Trigonal CdBi2Sb2Te7 from first principles

CdBi2Sb2Te7 was modelled from PbBi2Sb2Te7 (P3m1; itself made from GeSb4Te7 by substitution) by replacing Pb by Cd.

We optimised the atoms and lattice with plane-wave rev-vdW-DF2 in VASP, keeping the symmetry. We then ran the hybrid HSE06@PBE (GPAW) on the result.

Computing times, on virtual CPUs of a shared server
Method | k-points | One run
rev-vdW-DF2 (VASP) | 7×7×1 | not given
HSE06@PBE (GPAW) | 4×4×1 | 2.6 min on 4 CPUs
One run is the wall time to compute the 12-atom cell from scratch, at fixed geometry with those k-points, plus any analysis of its bands, orbitals and charges, which differs between methods.

Spin-orbit coupling is left out of the properties listed below, though the crystal holds Bi and Te.

The crystal is trigonal (P3m1). Its primitive cell in fractional coordinates:
a, b, c = 4.381, 4.381, 23.624 Å; α, β, γ = 90°, 90°, 120°
Sb 0.3333 0.6667 0.0846
Sb 0.6667 0.3333 0.6565
Te 0.6667 0.3333 0.1559
Te 0.3333 0.6667 0.84
Te 0 0 0.2693
Te 0.3333 0.6667 0.5732
Te 0.6667 0.3333 0.4313
Te 0 0 0.0019
Te 0 0 0.727
Cd 0 0 0.5024
Bi 0.6667 0.3333 0.9147
Bi 0.3333 0.6667 0.3432

Cd has 6 Te at 3.03 to 3.04 Å; Bi has 6 Te at 3.07 to 3.27 Å; Sb has 6 Te at 3.03 to 3.20 Å.

Property | rev-vdW-DF2 | HSE06@PBE
Band gap (eV) | 0.13 | 0.44
Formation energy (eV/atom) | −0.198 | n/a
Volume per atom (Å³) | 32.72 | n/a

The rev-vdW-DF2 gap is so narrow that the bands may be crossed or inverted.